Relaxed structures from a DFT study of F on N's site in GaN (P63mc)

They can include metastable forms, forms that only their symmetry keeps from distorting, and reference structures, such as a clean host or a free molecule. Many lattices were held, and may come from another functional.

A supercell with the defect (1 F, 36 Ga and 35 N atoms, charge +2), relaxed in r2SCAN:
72
Lattice="9.567 0 0 4.7835 8.2853 0 0 0 10.3854" pbc="T T T"
N 3.182 1.85 1.946
N 6.379 1.85 1.946
N 7.961 4.591 1.946
N 11.167 4.591 1.946
N 6.363 7.36 1.946
N 12.766 7.36 1.946
F 9.564 1.839 1.976
N 4.781 4.6 1.956
N 9.564 7.362 1.956
Ga 4.781 0.917 2.598
Ga 3.198 3.687 2.614
Ga 6.363 3.687 2.614
Ga 4.781 6.428 2.614
Ga 7.971 6.443 2.598
Ga 11.157 6.443 2.598
Ga 1.789 0.805 2.679
Ga 7.772 0.805 2.679
Ga 9.564 3.911 2.68
N 4.786 0.923 4.546
N 7.974 6.446 4.546
N 11.165 6.446 4.546
N 1.596 0.923 4.561
N 7.976 0.923 4.561
N 3.192 3.685 4.556
N 6.38 3.685 4.556
N 9.57 3.684 4.561
N 4.786 6.445 4.556
Ga 9.569 1.844 5.199
Ga 3.209 1.857 5.212
Ga 6.363 1.857 5.212
Ga 4.786 4.605 5.204
Ga 7.954 4.613 5.212
Ga 11.185 4.614 5.212
Ga 6.377 7.345 5.212
Ga 12.762 7.345 5.211
Ga 9.569 7.367 5.198
N 9.564 7.362 7.148
N 3.192 1.841 7.153
N 6.37 1.841 7.153
N 9.564 1.839 7.158
N 4.781 4.6 7.152
N 7.965 4.604 7.153
N 11.163 4.604 7.153
N 6.376 7.356 7.153
N 12.753 7.356 7.153
Ga 1.612 0.907 7.755
Ga 4.781 0.913 7.791
Ga 7.95 0.907 7.755
Ga 3.192 3.683 7.792
Ga 6.37 3.683 7.792
Ga 9.564 3.704 7.755
Ga 4.781 6.436 7.792
Ga 7.975 6.445 7.791
Ga 11.154 6.445 7.791
N 1.608 0.917 9.746
N 4.786 0.922 9.749
N 7.964 0.917 9.746
N 3.192 3.685 9.748
N 6.38 3.685 9.748
N 9.57 3.697 9.746
N 4.786 6.445 9.748
N 7.976 6.447 9.748
N 11.163 6.447 9.748
Ga 9.569 1.844 10.086
Ga 3.202 1.852 10.367
Ga 6.37 1.852 10.367
Ga 4.786 4.605 10.382
Ga 7.962 4.61 10.367
Ga 11.177 4.61 10.367
Ga 6.378 7.354 10.367
Ga 9.569 7.367 10.379
Ga 12.761 7.354 10.367

A supercell with the defect (1 F, 96 Ga and 95 N atoms, charge +2), relaxed in r2SCAN:
192
Lattice="12.756 0 0 6.378 11.047 0 0 0 15.5782" pbc="T T T"
N 6.377 1.849 1.947
N 3.19 1.851 1.947
N 9.565 1.851 1.947
N 11.151 4.599 1.947
N 14.359 4.598 1.948
N 9.559 7.359 1.947
N 15.952 7.359 1.947
N 7.964 10.119 1.947
N 17.547 10.119 1.947
F 12.757 1.843 1.974
N 4.78 4.601 1.953
N 7.973 4.601 1.953
N 6.377 7.366 1.953
N 12.755 7.36 1.954
N 11.158 10.127 1.954
N 14.353 10.128 1.954
Ga 4.813 0.917 2.599
Ga 7.941 0.917 2.599
Ga 3.203 3.69 2.614
Ga 6.377 3.688 2.599
Ga 9.551 3.691 2.614
Ga 4.788 6.44 2.6
Ga 7.966 6.44 2.599
Ga 11.149 6.472 2.599
Ga 14.362 6.471 2.599
Ga 6.378 9.188 2.614
Ga 9.585 9.18 2.599
Ga 12.756 9.205 2.597
Ga 15.926 9.18 2.599
Ga 1.804 0.798 2.678
Ga 10.95 0.798 2.679
Ga 12.755 3.924 2.678
N 4.782 0.922 4.549
N 7.976 0.922 4.549
N 11.163 6.442 4.549
N 14.351 6.442 4.549
N 9.566 9.208 4.549
N 12.757 9.206 4.549
N 15.948 9.208 4.549
N 1.595 0.92 4.557
N 11.162 0.921 4.557
N 3.189 3.682 4.558
N 6.379 3.682 4.551
N 9.568 3.683 4.558
N 12.756 3.683 4.557
N 4.784 6.444 4.551
N 7.974 6.445 4.551
N 6.379 9.206 4.558
Ga 6.379 1.845 5.201
Ga 12.757 1.842 5.201
Ga 3.208 1.853 5.22
Ga 9.549 1.853 5.221
Ga 4.791 4.607 5.201
Ga 7.966 4.607 5.202
Ga 11.143 4.613 5.221
Ga 14.37 4.613 5.22
Ga 6.379 7.357 5.202
Ga 9.565 7.363 5.201
Ga 12.757 7.368 5.199
Ga 15.949 7.363 5.201
Ga 7.973 10.105 5.221
Ga 11.165 10.125 5.199
Ga 14.349 10.125 5.199
Ga 17.542 10.105 5.22
N 6.377 1.84 7.149
N 12.756 1.84 7.142
N 9.567 7.364 7.149
N 12.755 7.364 7.148
N 15.944 7.364 7.149
N 11.161 10.126 7.148
N 14.35 10.126 7.148
N 3.187 1.84 7.158
N 9.568 1.84 7.159
N 4.783 4.602 7.151
N 7.972 4.602 7.151
N 11.162 4.602 7.159
N 14.349 4.601 7.158
N 6.377 7.364 7.151
N 7.972 10.127 7.159
N 17.539 10.127 7.159
Ga 1.594 0.92 7.801
Ga 4.787 0.917 7.796
Ga 7.968 0.917 7.796
Ga 11.161 0.92 7.801
Ga 3.193 3.684 7.799
Ga 6.377 3.682 7.794
Ga 9.562 3.684 7.799
Ga 12.756 3.682 7.801
Ga 4.783 6.443 7.794
Ga 7.972 6.443 7.794
Ga 11.162 6.449 7.796
Ga 14.349 6.449 7.795
Ga 6.378 9.2 7.799
Ga 9.571 9.203 7.796
Ga 12.756 9.205 7.792
Ga 15.94 9.203 7.796
N 4.785 0.92 9.747
N 7.972 0.92 9.747
N 3.191 3.684 9.749
N 6.379 3.683 9.747
N 9.566 3.684 9.749
N 4.784 6.445 9.747
N 7.973 6.445 9.747
N 11.162 6.447 9.747
N 14.351 6.447 9.747
N 6.379 9.205 9.75
N 9.569 9.206 9.747
N 12.757 9.207 9.745
N 15.944 9.206 9.747
N 1.593 0.922 9.756
N 11.164 0.923 9.756
N 12.757 3.681 9.756
Ga 3.196 1.844 10.38
Ga 6.379 1.843 10.385
Ga 9.561 1.844 10.38
Ga 12.757 1.842 10.391
Ga 4.787 4.605 10.385
Ga 7.97 4.605 10.385
Ga 11.157 4.608 10.38
Ga 14.356 4.608 10.38
Ga 6.378 7.362 10.385
Ga 9.567 7.365 10.385
Ga 12.757 7.368 10.385
Ga 15.947 7.365 10.385
Ga 7.975 10.121 10.38
Ga 11.164 10.126 10.385
Ga 14.349 10.126 10.385
Ga 17.539 10.121 10.38
N 3.195 1.843 12.341
N 6.377 1.842 12.342
N 9.558 1.844 12.341
N 4.783 4.603 12.342
N 7.97 4.603 12.342
N 11.154 4.608 12.341
N 14.355 4.608 12.341
N 6.377 7.363 12.342
N 9.564 7.364 12.342
N 12.755 7.365 12.343
N 15.945 7.364 12.342
N 7.973 10.118 12.341
N 11.161 10.126 12.343
N 14.349 10.126 12.343
N 17.537 10.118 12.341
N 12.755 1.841 12.372
Ga 1.619 0.905 12.939
Ga 11.135 0.906 12.939
Ga 12.755 3.712 12.939
Ga 4.79 0.918 12.974
Ga 7.964 0.918 12.974
Ga 3.194 3.686 12.973
Ga 6.377 3.683 12.976
Ga 9.56 3.686 12.972
Ga 4.783 6.443 12.976
Ga 7.97 6.443 12.976
Ga 11.159 6.451 12.974
Ga 14.351 6.451 12.974
Ga 6.377 9.198 12.972
Ga 9.572 9.201 12.974
Ga 12.755 9.206 12.977
Ga 15.938 9.201 12.974
N 1.609 0.913 14.94
N 4.784 0.92 14.937
N 7.973 0.92 14.937
N 11.149 0.913 14.94
N 3.189 3.683 14.937
N 6.378 3.684 14.936
N 9.567 3.683 14.937
N 12.756 3.699 14.94
N 4.784 6.444 14.936
N 7.972 6.444 14.936
N 11.163 6.445 14.937
N 14.35 6.445 14.937
N 6.379 9.206 14.937
N 9.569 9.207 14.937
N 12.757 9.207 14.938
N 15.945 9.207 14.937
Ga 12.757 1.842 15.259
Ga 6.378 1.846 15.564
Ga 3.205 1.85 15.561
Ga 9.551 1.851 15.561
Ga 4.789 4.607 15.572
Ga 7.967 4.607 15.572
Ga 11.146 4.614 15.561
Ga 14.366 4.613 15.561
Ga 6.378 7.359 15.572
Ga 9.564 7.364 15.564
Ga 12.756 7.369 15.571
Ga 15.948 7.364 15.564
Ga 7.974 10.108 15.561
Ga 11.165 10.126 15.571
Ga 14.349 10.126 15.571
Ga 17.539 10.109 15.561

A supercell with the defect (1 F, 36 Ga and 35 N atoms, charge +2), relaxed in HSE06 with r2SCAN's correction to the forces for the k-mesh:
72
Lattice="9.5511 0 0 4.7755 8.2715 0 0 0 10.3603" pbc="T T T"
N 3.176 1.846 1.943
N 6.37 1.846 1.943
N 7.95 4.583 1.943
N 11.147 4.583 1.943
N 6.353 7.349 1.943
N 12.743 7.35 1.943
F 9.548 1.835 1.982
N 4.773 4.593 1.952
N 9.548 7.35 1.952
Ga 4.773 0.915 2.591
Ga 3.193 3.681 2.606
Ga 6.353 3.681 2.606
Ga 4.773 6.418 2.606
Ga 7.958 6.432 2.59
Ga 11.139 6.432 2.59
Ga 1.791 0.801 2.676
Ga 7.756 0.801 2.676
Ga 9.549 3.907 2.676
N 4.778 0.922 4.535
N 3.187 3.679 4.545
N 6.369 3.679 4.545
N 4.778 6.435 4.545
N 7.961 6.435 4.535
N 11.146 6.435 4.535
N 1.594 0.922 4.551
N 7.962 0.922 4.551
N 9.554 3.678 4.551
Ga 9.553 1.84 5.187
Ga 3.204 1.854 5.198
Ga 6.352 1.854 5.198
Ga 4.778 4.597 5.19
Ga 7.94 4.606 5.198
Ga 11.166 4.606 5.198
Ga 6.366 7.332 5.198
Ga 12.74 7.332 5.198
Ga 9.553 7.355 5.185
N 3.187 1.838 7.136
N 6.359 1.838 7.136
N 9.548 1.836 7.144
N 4.773 4.593 7.136
N 7.951 4.597 7.136
N 11.145 4.597 7.136
N 6.365 7.344 7.136
N 9.548 7.35 7.132
N 12.731 7.343 7.136
Ga 1.612 0.904 7.734
Ga 7.934 0.904 7.734
Ga 9.549 3.701 7.734
Ga 4.773 0.911 7.772
Ga 3.187 3.677 7.772
Ga 6.359 3.677 7.772
Ga 4.773 6.425 7.772
Ga 7.962 6.434 7.772
Ga 11.135 6.434 7.772
N 1.605 0.916 9.722
N 4.778 0.92 9.726
N 7.951 0.915 9.722
N 3.187 3.679 9.726
N 6.369 3.679 9.726
N 9.554 3.691 9.722
N 4.778 6.435 9.726
N 7.962 6.436 9.726
N 11.145 6.436 9.726
Ga 9.553 1.841 10.039
Ga 3.196 1.849 10.342
Ga 6.359 1.849 10.342
Ga 7.949 4.602 10.341
Ga 11.157 4.602 10.341
Ga 6.367 7.342 10.342
Ga 12.739 7.342 10.342
Ga 4.778 4.598 10.357
Ga 9.553 7.355 10.353

A supercell with the defect (1 F, 36 Ga and 35 N atoms, charge +2), relaxed in PBEsol with r2SCAN's correction to the forces for the k-mesh:
72
Lattice="9.5416 0 0 4.7708 8.2633 0 0 0 10.3637" pbc="T T T"
N 3.174 1.846 1.941
N 6.361 1.846 1.941
N 7.939 4.579 1.941
N 11.138 4.579 1.941
N 6.345 7.339 1.94
N 12.732 7.339 1.941
F 9.539 1.834 1.968
N 4.767 4.588 1.951
N 9.539 7.342 1.951
Ga 4.768 0.914 2.594
Ga 3.19 3.677 2.609
Ga 6.345 3.678 2.609
Ga 4.768 6.41 2.609
Ga 7.95 6.426 2.594
Ga 11.127 6.426 2.594
Ga 1.787 0.8 2.675
Ga 7.749 0.8 2.676
Ga 9.538 3.901 2.676
N 4.774 0.921 4.536
N 3.184 3.676 4.546
N 6.363 3.676 4.546
N 4.774 6.428 4.546
N 7.954 6.429 4.536
N 11.136 6.429 4.536
N 1.593 0.921 4.552
N 7.955 0.921 4.552
N 9.544 3.675 4.552
Ga 9.544 1.839 5.188
Ga 3.2 1.853 5.201
Ga 6.346 1.853 5.201
Ga 4.773 4.593 5.194
Ga 7.933 4.602 5.201
Ga 11.155 4.602 5.201
Ga 6.36 7.326 5.201
Ga 9.544 7.348 5.188
Ga 12.728 7.326 5.201
N 3.183 1.836 7.138
N 6.352 1.836 7.138
N 9.539 1.834 7.143
N 4.768 4.588 7.137
N 7.943 4.592 7.138
N 11.134 4.592 7.138
N 6.358 7.336 7.138
N 9.539 7.342 7.133
N 12.718 7.336 7.138
Ga 1.608 0.904 7.74
Ga 7.928 0.904 7.74
Ga 9.539 3.694 7.739
Ga 4.768 0.91 7.775
Ga 3.183 3.673 7.776
Ga 6.353 3.673 7.776
Ga 4.768 6.418 7.776
Ga 7.954 6.428 7.775
Ga 11.124 6.428 7.775
N 1.606 0.914 9.725
N 4.774 0.919 9.727
N 7.942 0.914 9.725
N 3.184 3.676 9.727
N 6.363 3.676 9.727
N 9.544 3.69 9.725
N 4.774 6.428 9.727
N 7.956 6.431 9.727
N 11.133 6.43 9.727
Ga 9.544 1.839 10.059
Ga 3.194 1.848 10.346
Ga 6.353 1.848 10.346
Ga 7.941 4.599 10.345
Ga 11.147 4.599 10.346
Ga 6.362 7.334 10.345
Ga 12.727 7.334 10.346
Ga 4.773 4.593 10.361
Ga 9.544 7.348 10.358
